Crystal record: BaRu2O6 (Pbam)

The starting structure is a calculated one from the Open Quantum Materials Database.

r2SCAN: meta-GGA DFT (our DFT code), gave the structure
HSE06: hybrid DFT (our DFT code), at the r2SCAN geometry
PBEsol: plane-wave DFT (our DFT code), relaxed for itself
SevenNet-l3i5: machine-learned potential, relaxed for itself

Computing times, on virtual CPUs of a shared AMD EPYC server
Method | k-points | One run
r2SCAN (our DFT code) | 6×3×9 | 90 s on 1 CPU
r2SCAN (VASP) | 6×3×9 | not given
PBEsol (our DFT code) | 6×3×9 | 58 s on 1 CPU
SCAN+rVV10 (VASP) | 6×3×9 | not given
r2SCAN+D3(BJ)-ATM (our DFT code) | 6×3×9 | 56 s on 1 CPU
HSE06 (our DFT code) | 6×3×9 | 81 s on 8 CPUs
SevenNet-l3i5 | n/a | under 1 s on 1 CPU
PBEsol+DMFT (w2dynamics) | 10×6×4 | not given
One run is the wall time to compute the 18-atom cell from scratch, at fixed geometry with those k-points, plus any analysis of its bands, orbitals and charges, which differs between methods. DMFT's k-points and times are for primitive cells, which can have fewer atoms, and one run covers its bands and all the iterations of its loop.

HSE06 tends to make a metal's bands too wide and its moments too large, so a GGA is often nearer to measurement. The density of states is a broadened average over interpolated bands, and can be 20% or more from the value at the Fermi level itself.

Property | Method and value
Formation energy (eV/atom) | r2SCAN gives −1.548, PBEsol gives −1.490, SevenNet-l3i5 gives −1.404
Volume per atom (Å³) | r2SCAN gives 12.83, PBEsol gives 12.63, SevenNet-l3i5 gives 13.30
Bulk modulus (GPa) | PBEsol gives 145, SevenNet-l3i5 gives 126
Density of states within 0.4 eV of E_F (states/eV per atom) | r2SCAN gives 0.64, HSE06 gives 0.48, PBEsol gives 0.66
Shear modulus (GPa) | PBEsol gives 69, SevenNet-l3i5 gives 51
Debye temperature from elasticity (K) | PBEsol gives 469, SevenNet-l3i5 gives 409
Highest phonon at Γ (cm⁻¹) | PBEsol gives 676, SevenNet-l3i5 gives 616

It has no band gap in r2SCAN, and the states at the Fermi level are mainly Ru d and O p. It has none in HSE06 either. Dynamical mean-field theory (PBEsol+DMFT in w2dynamics; U = 4.8 eV and J = 0.62 eV on Ru d; a static U of 8 eV on O p) describes the paramagnet at 600 K. Such results depend on U and J, and some true Mott insulators stay metals. The paramagnet is a Fermi liquid. It has a mass enhancement of 1.5 and no large unscreened d moment.

At 0 K, PBEsol finds no imaginary vibration at the zone centre, though SevenNet-l3i5 finds it unstable, with imaginary vibration in a supercell of 72 atoms (down to 37i cm⁻¹).

Orthorhombic, Pbam (No. 55), with a = 6.053 Å, b = 10.136 Å, c = 3.765 Å
O 4g (0.080, 0.3528, 0), 4h (0.378, 0.2962, 1/2), 4h (0.307, 0.0357, 1/2)
Ru 4h (0.076, 0.3551, 1/2)
Ba 2a (0, 0, 0)